Relaxed structures: Na2HF

Films of Na2HF with (110) faces were cut to different thicknesses. Each has the bulk's composition, and bare surfaces. Indices refer to the conventional cell of the ordered crystal (P4/mmm). On the cubic axes of the simpler crystal in which H and F aren't told apart, (110) is of the type {100}. The in-plane lattice was held at the bulk's, and all atoms relaxed.

The (110) surface of Na2HF (P4/mmm), 4.7 Å film, relaxed in PBEsol (VASP):
8
Lattice="4.6861 0 0 0 4.699 0 0 0 15.3496" pbc="T T F"
H 0 0 6.429
Na 2.343 0 6.534
Na 0 2.35 6.467
F 2.343 2.35 6.52
F 2.343 0 8.83
Na 2.343 2.35 8.816
Na 0 0 8.883
H 0 2.35 8.921

The (110) surface of Na2HF (P4/mmm), 7.0 Å film, relaxed in PBEsol (VASP):
12
Lattice="4.6861 0 0 0 4.699 0 0 0 17.6991" pbc="T T F"
H 0 0 6.417
Na 2.343 0 6.532
Na 0 2.35 6.461
F 2.343 2.35 6.527
Na 0 0 8.85
F 2.343 0 8.85
H 0 2.35 8.85
Na 2.343 2.35 8.85
Na 2.343 0 11.167
Na 0 2.35 11.238
F 2.343 2.35 11.172
H 0 0 11.282

The (110) surface of Na2HF (P4/mmm), 9.4 Å film, relaxed in PBEsol (VASP):
16
Lattice="4.6861 0 0 0 4.699 0 0 0 20.0487" pbc="T T F"
H 0 0 6.41
Na 2.343 0 6.532
Na 0 2.35 6.453
F 2.343 2.35 6.525
Na 0 0 8.842
H 0 2.35 8.839
Na 2.343 2.35 8.846
F 2.343 0 8.852
H 0 0 11.21
Na 2.343 0 11.202
Na 0 2.35 11.206
F 2.343 2.35 11.196
F 2.343 0 13.524
Na 2.343 2.35 13.517
Na 0 0 13.596
H 0 2.35 13.638
